Relaxed structures: Cd4S2SeTe

In Cd4S2SeTe, a fraction x of the Cd atoms was replaced by Hg. Every composition used one cell of 8 atoms with 4 of these sites, and the atoms and the lattice relaxed.

Cd3HgS2SeTe (Amm2), relaxed in PBEsol (VASP):
{"group": "Amm2", "cell": {"a": 4.297, "b": 8.597, "c": 12.149}, "sites": [["Cd", "2a", 0, 0, 0.4833], ["Cd", "4e", 0.5, 0.2418, 0.2606], ["Hg", "2a", 0, 0, 0.9957], ["S", "4d", 0, 0.249, 0.8741], ["Se", "2b", 0.5, 0, 0.1263], ["Te", "2b", 0.5, 0, 0.6253]]}

Cd2Hg2S2SeTe (Amm2), relaxed in PBEsol (VASP):
{"group": "Amm2", "cell": {"a": 4.309, "b": 8.625, "c": 12.139}, "sites": [["Cd", "4e", 0.5, 0.2395, 0.2607], ["Hg", "2a", 0, 0, 0.4854], ["Hg", "2a", 0, 0, 0.9943], ["S", "4d", 0, 0.2486, 0.8733], ["Se", "2b", 0.5, 0, 0.1251], ["Te", "2b", 0.5, 0, 0.6274]]}

Hg4S2SeTe (Amm2), relaxed in PBEsol (VASP):
{"group": "Amm2", "cell": {"a": 4.321, "b": 8.645, "c": 12.233}, "sites": [["Hg", "2a", 0, 0, 0.4838], ["Hg", "2a", 0, 0, 0.9959], ["Hg", "4e", 0.5, 0.2426, 0.2598], ["S", "4d", 0, 0.248, 0.8751], ["Se", "2b", 0.5, 0, 0.1252], ["Te", "2b", 0.5, 0, 0.6251]]}
